Relaxed structures: Mg4CdTe5

One point defect at a time was put into Mg4CdTe5: Mg vacancy (site 3 of 4); Mg vacancy (site 4 of 4). The perfect cell has 30 atoms. Its lattice was held, and the atoms relaxed.

Mg4CdTe5 (Cm), relaxed in r2SCAN (VASP):
{"group": "Cm", "cell": {"a": 7.941, "b": 4.585, "c": 18.873, "beta": 98.06}, "sites": [["Cd", "2a", 0.0003, 0, 0.001], ["Mg", "2a", 0.0994, 0.5, 0.7979], ["Mg", "2a", 0.1997, 0, 0.5993], ["Mg", "2a", 0.3002, 0.5, 0.4003], ["Mg", "2a", 0.4003, 0, 0.2011], ["Te", "2a", 0.0509, 0, 0.1529], ["Te", "2a", 0.1491, 0.5, 0.9474], ["Te", "2a", 0.2498, 0, 0.749], ["Te", "2a", 0.3499, 0.5, 0.55], ["Te", "2a", 0.4504, 0, 0.351]]}

Mg4CdTe5 (Cm), relaxed in SOGGA (VASP):
{"group": "Cm", "cell": {"a": 7.887, "b": 4.554, "c": 18.732, "beta": 98.07}, "sites": [["Cd", "2a", 0.0001, 0, 0.0006], ["Mg", "2a", 0.0998, 0.5, 0.7989], ["Mg", "2a", 0.1997, 0, 0.5996], ["Mg", "2a", 0.3002, 0.5, 0.4], ["Mg", "2a", 0.4, 0, 0.2003], ["Te", "2a", 0.0504, 0, 0.1516], ["Te", "2a", 0.1495, 0.5, 0.9488], ["Te", "2a", 0.25, 0, 0.7496], ["Te", "2a", 0.3498, 0.5, 0.5501], ["Te", "2a", 0.4504, 0, 0.3505]]}

A neutral Mg vacancy (site 3 of 4) in Mg4CdTe5 (Cm), 30-atom cell, spin-polarized, relaxed in r2SCAN (VASP):
29
Lattice="0 -7.9412 0 -6.8772 -3.9706 0 2.2924 -1.3235 -18.6859" pbc="T T T"
Cd 2.288 -9.253 -18.684
Cd -0.012 -5.296 -18.684
Te -4.589 -10.571 -17.676
Te -2.31 -6.623 -17.676
Te 0.001 -2.648 -17.687
Mg -4.602 -10.546 -14.854
Mg -2.338 -6.624 -14.854
Mg 0.005 -2.65 -14.871
Te -0.018 -7.933 -14.019
Te -2.308 -3.959 -14.019
Te -4.613 -7.925 -13.9
Mg -0.009 -7.961 -11.228
Mg -2.28 -3.953 -11.228
Te -2.334 -9.241 -10.303
Te -4.57 -5.327 -10.32
Te 0.036 -5.29 -10.32
Mg -2.284 -9.269 -7.517
Mg -4.569 -5.325 -7.521
Mg 0.035 -5.292 -7.521
Te -4.568 -10.609 -6.575
Te -2.266 -6.622 -6.575
Te 0.012 -2.654 -6.561
Mg -4.58 -10.597 -3.771
Mg -2.283 -6.617 -3.771
Mg 0.002 -2.648 -3.755
Te -4.576 -7.946 -2.857
Te 0.005 -7.939 -2.843
Te -2.292 -3.976 -2.843
Cd -4.588 -7.939 -0.011

A neutral Mg vacancy (site 3 of 4) in Mg4CdTe5 (Cm), 30-atom cell, spin-polarized, relaxed in PBEsol (VASP):
29
Lattice="0 -7.9077 0 -6.8483 -3.9539 0 2.2828 -1.318 -18.5951" pbc="T T T"
Cd -4.566 -13.172 -18.583
Cd -0.006 -5.275 -18.583
Te -4.563 -10.528 -17.585
Te -2.295 -6.599 -17.585
Te 0.009 -2.641 -17.588
Mg 0.049 -2.664 -14.754
Mg -4.572 -10.472 -14.749
Mg -2.348 -6.62 -14.749
Te -0.007 -7.904 -13.937
Te -2.29 -3.95 -13.937
Te -4.576 -7.901 -13.673
Mg 0.001 -7.908 -11.127
Mg -2.283 -3.954 -11.127
Te -2.418 -9.148 -10.327
Te -4.564 -5.437 -10.335
Te 0.143 -5.19 -10.335
Mg -2.296 -9.218 -7.541
Mg -4.563 -5.301 -7.546
Mg 0.026 -5.26 -7.546
Te -4.562 -10.563 -6.565
Te -2.264 -6.583 -6.565
Te -0.008 -2.631 -6.553
Mg -4.564 -10.552 -3.767
Mg -2.275 -6.587 -3.767
Mg -0.003 -2.634 -3.752
Te -4.559 -7.911 -2.826
Te 0.002 -7.904 -2.809
Te -2.285 -3.958 -2.809
Cd -4.562 -7.91 -0.003

A neutral Mg vacancy (site 3 of 4) in Mg4CdTe5 (Cm), 30-atom cell, spin-polarized, relaxed in SOGGA (VASP):
29
Lattice="0 -7.8872 0 -6.8305 -3.9436 0 2.2768 -1.3145 -18.5462" pbc="T T T"
Cd 2.275 -9.191 -18.527
Cd -0.01 -5.261 -18.527
Te -4.554 -10.497 -17.532
Te -2.293 -6.582 -17.532
Te 0.007 -2.633 -17.538
Mg -4.569 -10.435 -14.697
Mg -2.355 -6.601 -14.697
Mg 0.045 -2.655 -14.706
Te -0.015 -7.879 -13.889
Te -2.291 -3.935 -13.889
Te -4.575 -7.875 -13.594
Mg 0.001 -7.89 -11.076
Mg -2.274 -3.943 -11.076
Te -2.45 -9.102 -10.323
Te -4.549 -5.47 -10.336
Te 0.186 -5.156 -10.336
Mg -2.286 -9.197 -7.542
Mg -4.545 -5.296 -7.548
Mg 0.037 -5.247 -7.548
Te -4.543 -10.545 -6.561
Te -2.247 -6.567 -6.561
Te -0.004 -2.626 -6.545
Mg -4.55 -10.526 -3.764
Mg -2.266 -6.571 -3.764
Mg -0.002 -2.628 -3.746
Te -4.545 -7.892 -2.815
Te 0.004 -7.884 -2.796
Te -2.278 -3.949 -2.796
Cd -4.552 -7.888 0.002

A neutral Mg vacancy (site 4 of 4) in Mg4CdTe5 (Cm), 30-atom cell, relaxed in r2SCAN (VASP):
29
Lattice="0 -7.9412 0 -6.8772 -3.9706 0 2.2924 -1.3235 -18.6859" pbc="T T T"
Cd -2.292 -9.165 -18.639
Cd -4.503 -5.341 -18.64
Cd -0.086 -5.345 -18.639
Te -4.584 -10.587 -17.718
Te -0.001 -2.648 -17.718
Te -2.294 -6.617 -17.441
Mg -4.588 -10.585 -14.883
Mg -0.005 -2.646 -14.883
Te -4.488 -7.88 -14.073
Te -0.102 -7.882 -14.076
Te -2.297 -4.085 -14.073
Mg -4.568 -7.931 -11.285
Mg -0.015 -7.933 -11.287
Mg -2.293 -3.99 -11.285
Te -2.292 -9.276 -10.311
Te -4.594 -5.289 -10.303
Te 0.011 -5.289 -10.311
Mg -2.291 -9.271 -7.509
Mg -4.59 -5.291 -7.498
Mg 0.006 -5.292 -7.509
Te -2.289 -6.62 -6.562
Te -4.584 -10.585 -6.549
Te -0.003 -2.65 -6.549
Mg -4.583 -10.585 -3.736
Mg -2.286 -6.622 -3.743
Mg -0.002 -2.651 -3.736
Te -4.581 -7.93 -2.818
Te 0.012 -7.948 -2.818
Te -2.3 -3.98 -2.818

A neutral Mg vacancy (site 4 of 4) in Mg4CdTe5 (Cm), 30-atom cell, relaxed in PBEsol (VASP):
29
Lattice="0 -7.9077 0 -6.8483 -3.9539 0 2.2828 -1.318 -18.5951" pbc="T T T"
Cd -2.282 -9.119 -18.502
Cd -4.478 -5.322 -18.501
Cd -0.092 -5.326 -18.502
Te -4.565 -10.542 -17.624
Te -0.001 -2.637 -17.624
Te -2.284 -6.589 -17.283
Mg -4.569 -10.54 -14.783
Mg -0.005 -2.634 -14.783
Te -4.392 -7.802 -14.075
Te -0.183 -7.802 -14.081
Te -2.288 -4.157 -14.075
Mg -4.542 -7.892 -11.287
Mg -0.023 -7.894 -11.292
Mg -2.285 -3.982 -11.287
Te -2.282 -9.245 -10.295
Te -4.584 -5.261 -10.284
Te 0.017 -5.262 -10.295
Mg -2.282 -9.233 -7.491
Mg -4.573 -5.267 -7.477
Mg 0.007 -5.269 -7.491
Te -4.564 -10.539 -6.507
Te -2.279 -6.592 -6.527
Te -0.004 -2.639 -6.507
Mg -4.561 -10.537 -3.69
Mg -2.269 -6.598 -3.704
Mg -0.003 -2.643 -3.69
Te -4.558 -7.891 -2.753
Te 0.019 -7.919 -2.753
Te -2.293 -3.969 -2.753

A neutral Mg vacancy (site 4 of 4) in Mg4CdTe5 (Cm), 30-atom cell, relaxed in SOGGA (VASP):
29
Lattice="0 -7.8872 0 -6.8305 -3.9436 0 2.2768 -1.3145 -18.5462" pbc="T T T"
Cd -2.275 -9.093 -18.436
Cd -4.463 -5.31 -18.437
Cd -0.094 -5.314 -18.436
Te -4.553 -10.515 -17.57
Te 0 -2.63 -17.57
Te -2.278 -6.572 -17.208
Mg -4.558 -10.513 -14.73
Mg -0.005 -2.627 -14.73
Te -4.355 -7.767 -14.064
Te -0.209 -7.767 -14.069
Te -2.282 -4.175 -14.064
Mg -4.527 -7.87 -11.279
Mg -0.025 -7.873 -11.284
Mg -2.279 -3.975 -11.279
Te -2.276 -9.224 -10.281
Te -4.574 -5.247 -10.269
Te 0.02 -5.248 -10.281
Mg -2.276 -9.21 -7.479
Mg -4.562 -5.253 -7.463
Mg 0.008 -5.254 -7.479
Te -4.553 -10.511 -6.487
Te -2.273 -6.575 -6.51
Te -0.004 -2.633 -6.487
Mg -4.55 -10.508 -3.672
Mg -2.262 -6.581 -3.689
Mg -0.005 -2.637 -3.672
Te -4.546 -7.868 -2.729
Te 0.019 -7.898 -2.729
Te -2.29 -3.96 -2.729
